Relaxed structures: LuTaO4

Hydrostatic pressure was applied to LuTaO4. The atoms and the lattice relaxed at each pressure.

LuTaO4 (P-4m2), unstable to distortion according to a learned potential, relaxed in PBE (CP2K):
{"group": "P-4m2", "cell": {"a": 3.556, "c": 5.387}, "sites": [["Lu", "1c", 0.5, 0.5, 0.5], ["O", "2g", 0, 0.5, 0.278], ["O", "2g", 0, 0.5, 0.8294], ["Ta", "1a", 0, 0, 0]]}

LuTaO4 (P-4m2), at 5 GPa, relaxed in PBEsol (VASP):
{"group": "P-4m2", "cell": {"a": 3.517, "c": 5.232}, "sites": [["Lu", "1c", 0.5, 0.5, 0.5], ["O", "2g", 0, 0.5, 0.2694], ["O", "2g", 0, 0.5, 0.8151], ["Ta", "1a", 0, 0, 0]]}

LuTaO4 (P-4m2), at 5 GPa, relaxed in PBE (CP2K):
{"group": "P-4m2", "cell": {"a": 3.533, "c": 5.306}, "sites": [["Lu", "1c", 0.5, 0.5, 0.5], ["O", "2g", 0, 0.5, 0.2731], ["O", "2g", 0, 0.5, 0.8223], ["Ta", "1a", 0, 0, 0]]}

LuTaO4 (P-4m2), at 10 GPa, relaxed in PBEsol (VASP):
{"group": "P-4m2", "cell": {"a": 3.497, "c": 5.178}, "sites": [["Lu", "1c", 0.5, 0.5, 0.5], ["O", "2g", 0, 0.5, 0.2663], ["O", "2g", 0, 0.5, 0.8101], ["Ta", "1a", 0, 0, 0]]}

LuTaO4 (P-4m2), at 10 GPa, relaxed in PBE (CP2K):
{"group": "P-4m2", "cell": {"a": 3.512, "c": 5.242}, "sites": [["Lu", "1c", 0.5, 0.5, 0.5], ["O", "2g", 0, 0.5, 0.2699], ["O", "2g", 0, 0.5, 0.817], ["Ta", "1a", 0, 0, 0]]}

LuTaO4 (P-4m2), at 15 GPa, relaxed in PBEsol (VASP):
{"group": "P-4m2", "cell": {"a": 3.479, "c": 5.129}, "sites": [["Lu", "1c", 0.5, 0.5, 0.5], ["O", "2g", 0, 0.5, 0.263], ["O", "2g", 0, 0.5, 0.8052], ["Ta", "1a", 0, 0, 0]]}

LuTaO4 (P-4m2), at 15 GPa, relaxed in PBE (CP2K):
{"group": "P-4m2", "cell": {"a": 3.493, "c": 5.188}, "sites": [["Lu", "1c", 0.5, 0.5, 0.5], ["O", "2g", 0, 0.5, 0.2667], ["O", "2g", 0, 0.5, 0.8122], ["Ta", "1a", 0, 0, 0]]}
